Sc2TiNbO7 (Cm)

This crystal was derived from Sc2V2O7 (C2/m) by replacing 50% of the V by Nb in an ordered pattern, then replacing V by Ti.

Method
Our DFT code relaxed the cell in r2SCAN, with our DFT code's soft PAW datasets, plane waves to 500 eV, Gaussian smearing of 0.1 eV. A copy was also relaxed with the hybrid HSE06 (our DFT code) and PBEsol (our DFT code).

Computing times, on virtual CPUs of a shared AMD EPYC server
Method | k-points | One run
r2SCAN (our DFT code) | 6×6×6 | 70 s on 1 CPU
PBEsol (our DFT code) | 6×6×6 | 57 s on 1 CPU
TPSS (VASP) | 6×6×6 | not given
HLE17 (VASP) | 6×6×6 | not given
HSE06 (our DFT code) | 6×6×6 | 90 s on 4 CPUs
PBEsol+DMFT (w2dynamics) | 6×6×6 | not given
One run is the wall time to compute the 11-atom cell from scratch, at fixed geometry with those k-points, plus any analysis of its bands, orbitals and charges, which differs between methods. DMFT's k-points and times are for primitive cells, which can have fewer atoms, and one run covers its bands and all the iterations of its loop.

HSE06 tends to make a metal's bands too wide and its moments too large, so a GGA is often nearer to measurement. The density of states is a broadened average over interpolated bands, and can be 20% or more from the value at the Fermi level itself. A review of the runs doubts the band gap and density of states from r2SCAN (our DFT code), TPSS (VASP), HLE17 (VASP) and HSE06 (our DFT code), as a missing or small moment may come from starting with too little spin, or none.

Structure
data_Sc2TiNbO7
_symmetry_space_group_name_H-M 'Cm'
_symmetry_Int_Tables_number 8
_cell_length_a 6.303
_cell_length_b 8.967
_cell_length_c 5.323
_cell_angle_alpha 90
_cell_angle_beta 100.12
_cell_angle_gamma 90
loop_
_atom_site_label
_atom_site_fract_x
_atom_site_fract_y
_atom_site_fract_z
O1 0.9968 0 0.5009
O2 0.4275 0 0.7468
O3 0.5712 0 0.2569
O4 0.2312 0.1803 0.207
O5 0.2694 0.3217 0.7943
Sc1 0.003 0.3142 0.9949
Nb1 0.2615 0 0.3938
Ti1 0.7359 0 0.6093

Properties
Formation energy (eV/atom): r2SCAN gives −3.352, HSE06 gives −3.233, PBEsol gives −3.152
Volume per atom (Å³): r2SCAN gives 13.46, HSE06 gives 13.40, PBEsol gives 13.30
Bulk modulus (GPa): PBEsol gives 130
Density of states within 0.4 eV of E_F (states/eV per atom): r2SCAN gives 0.31, HSE06 gives 0.15, PBEsol gives 0.33
Shear modulus (GPa): PBEsol gives 46
Debye temperature from elasticity (K): PBEsol gives 486

It has no band gap in r2SCAN, and the states at the Fermi level are mainly Ti d and Nb d. It has none in HSE06 either. Dynamical mean-field theory (PBEsol+DMFT in w2dynamics; U = 3.1 eV and J = 0.48 eV on Nb d; U = 4.6 eV and J = 0.57 eV on Ti d; a static U of 8 eV on O p) describes the paramagnet at 600 K. Such results depend on U and J, and some true Mott insulators stay metals. The paramagnet is a metal whose quasiparticles are damped, so its mass enhancement is rough. It has a mass enhancement of 1.4 and no large unscreened d moment.

Stability
At 0 K, r2SCAN finds no imaginary vibration at the zone centre.